Relaxed structures: Hf2ZrFe4Ge4

One point defect at a time was put into Hf2ZrFe4Ge4: Hf-on-Ge antisite (6-fold site); Zr-on-Hf antisite. The perfect cell has 33 atoms. Its lattice was held, and the atoms relaxed.

Hf2ZrFe4Ge4 (C2/m), spin-polarized, relaxed in r2SCAN:
{"group": "C2/m", "cell": {"a": 7.785, "b": 12.967, "c": 3.904, "beta": 120.1}, "sites": [["Fe", "8j", 0.1912, 0.1774, 0.1912], ["Ge", "4h", 0, 0.2202, 0.5], ["Ge", "4i", 0.1966, 0.5, 0.6965], ["Hf", "4g", 0, 0.3737, 0], ["Zr", "2c", 0, 0, 0.5]]}

Hf2ZrFe4Ge4 (C2/m), spin-polarized, relaxed in PBEsol:
{"group": "C2/m", "cell": {"a": 7.628, "b": 12.761, "c": 3.836, "beta": 120.2}, "sites": [["Fe", "8j", 0.1942, 0.1783, 0.1942], ["Ge", "4h", 0, 0.2179, 0.5], ["Ge", "4i", 0.1992, 0.5, 0.6991], ["Hf", "4g", 0, 0.3728, 0], ["Zr", "2c", 0, 0, 0.5]]}

A neutral Hf-on-Ge antisite (6-fold site) in Hf2ZrFe4Ge4 (C2/m), 33-atom cell, spin-polarized, relaxed in r2SCAN (doubtful: the cells may differ in a second way, such as a distortion that only some of them made, so their differences needn't come from the stated change):
33
Lattice="-1.952 -3.3679 6.4837 1.952 3.3679 6.4837 -7.8082 6.7359 0" pbc="T T T"
Fe -7.691 5.51 2.219
Fe 0.266 1.267 2.276
Hf -1.952 0 2.615
Ge -5.73 6.606 2.909
Ge -3.9 3.095 3.701
Fe -2.066 4.646 4.125
Fe -1.86 2.056 4.182
Fe -6.072 2.139 4.291
Fe -5.64 4.597 4.291
Hf -3.984 0.091 4.849
Hf -7.729 6.644 4.849
Hf -3.904 6.736 4.959
Zr 0 3.368 6.173
Ge -1.945 -1.317 6.457
Ge -1.959 1.317 6.457
Ge -1.975 5.357 6.458
Ge -5.833 8.114 6.458
Ge -5.884 1.304 6.56
Zr -3.949 3.329 6.551
Zr -7.763 3.407 6.551
Ge -5.828 5.432 6.56
Hf -3.943 -0.157 8.093
Hf 0.039 0.157 8.093
Hf -3.904 6.736 8.188
Fe -2.07 4.594 8.703
Fe -2.218 2.101 8.76
Fe -5.733 1.925 8.893
Fe -5.979 4.811 8.893
Ge -4.031 3.498 9.393
Ge -1.952 0 9.996
Ge -5.86 7.009 10.184
Fe -7.694 5.457 10.609
Fe -0.092 1.312 10.665

A neutral Hf-on-Ge antisite (6-fold site) in Hf2ZrFe4Ge4 (C2/m), 33-atom cell, spin-polarized, relaxed in PBEsol:
33
Lattice="-1.9182 -3.2964 6.3807 1.9182 3.2964 6.3807 -7.6727 6.5927 0" pbc="T T T"
Fe -7.598 5.28 2.23
Fe 0.183 1.292 2.255
Hf -1.918 0 2.577
Ge -5.698 6.443 2.813
Ge -3.809 3.185 3.652
Fe -1.944 4.615 4.045
Fe -1.851 2.014 4.129
Fe -5.826 2.074 4.199
Fe -5.683 4.518 4.199
Hf -3.867 0.054 4.777
Hf -7.642 6.539 4.777
Hf -3.836 6.593 4.809
Zr 0 3.296 6.125
Ge -1.904 -1.31 6.371
Ge -5.758 1.3 6.442
Ge -1.932 1.31 6.371
Zr -7.65 3.305 6.429
Zr -3.859 3.288 6.429
Ge -5.751 5.293 6.442
Ge -1.929 5.259 6.356
Ge -5.744 7.926 6.356
Hf -3.855 -0.12 7.985
Hf 0.018 0.12 7.985
Hf -3.836 6.593 8.061
Fe -2.101 2.004 8.636
Fe -1.993 4.609 8.61
Fe -5.633 1.95 8.732
Fe -5.876 4.643 8.732
Ge -3.893 3.446 9.194
Ge -1.918 0 9.879
Ge -5.782 6.704 10.032
Fe -7.647 5.274 10.426
Fe -0.067 1.282 10.51

A neutral Zr-on-Hf antisite in Hf2ZrFe4Ge4 (C2/m), 33-atom cell, spin-polarized, relaxed in r2SCAN (doubtful: the cells may differ in a second way, such as a distortion that only some of them made, so their differences needn't come from the stated change):
33
Lattice="-1.952 -3.3679 6.4837 1.952 3.3679 6.4837 -7.8082 6.7359 0" pbc="T T T"
Fe -7.69 5.428 2.305
Fe -0.015 1.332 2.375
Ge -1.92 -0.153 2.825
Ge -5.856 6.736 2.904
Ge -3.87 3.174 3.614
Fe -1.782 2.032 4.11
Fe -2.122 4.704 4.11
Fe -5.717 4.626 4.184
Fe -5.883 2.135 4.282
Zr -3.904 0 4.8
Hf -7.812 6.629 4.868
Hf -3.901 6.843 4.868
Ge -1.951 1.325 6.425
Ge -1.954 5.411 6.425
Ge -1.94 -1.319 6.532
Ge -5.868 1.319 6.532
Zr -7.808 3.368 6.539
Zr -3.915 3.372 6.453
Zr 0.011 3.364 6.453
Ge -5.866 5.413 6.496
Ge -5.846 8.059 6.496
Hf -3.904 0 8.079
Hf 0.005 0.139 8.15
Hf -3.909 6.597 8.15
Fe -2.084 2.161 8.669
Fe -1.82 4.575 8.669
Fe -5.974 4.676 8.789
Fe -5.841 2.036 8.858
Ge -3.936 3.521 9.309
Ge -1.986 0.194 10.098
Ge -5.856 6.736 10.163
Fe -7.947 5.478 10.668
Fe 0.027 1.233 10.765

A neutral Zr-on-Hf antisite in Hf2ZrFe4Ge4 (C2/m), 33-atom cell, spin-polarized, relaxed in PBEsol:
33
Lattice="-1.9182 -3.2964 6.3807 1.9182 3.2964 6.3807 -7.6727 6.5927 0" pbc="T T T"
Fe -7.623 5.289 2.283
Fe -0.022 1.34 2.367
Ge -1.894 -0.111 2.765
Ge -5.755 6.593 2.785
Ge -3.803 3.109 3.601
Fe -1.768 1.964 4.043
Fe -2.068 4.629 4.043
Fe -5.647 4.56 4.093
Fe -5.79 2.04 4.152
Zr -3.836 0 4.738
Hf -7.665 6.488 4.773
Hf -3.844 6.697 4.773
Ge -1.906 1.304 6.335
Ge -1.93 5.288 6.335
Ge -1.917 -1.322 6.415
Ge -5.756 1.322 6.415
Zr -7.673 3.296 6.416
Zr -3.832 3.294 6.366
Zr -0.005 3.299 6.366
Ge -5.747 5.275 6.396
Ge -5.762 7.91 6.396
Hf -3.836 0 7.977
Hf 0.004 0.053 8.015
Hf -3.841 6.539 8.015
Fe -1.99 2.076 8.575
Fe -1.847 4.517 8.575
Fe -5.732 1.956 8.748
Fe -5.804 4.6 8.664
Ge -3.861 3.408 9.145
Ge -1.951 0.187 9.981
Ge -5.755 6.593 10.004
Fe 0.035 1.256 10.533
Fe -7.78 5.329 10.474
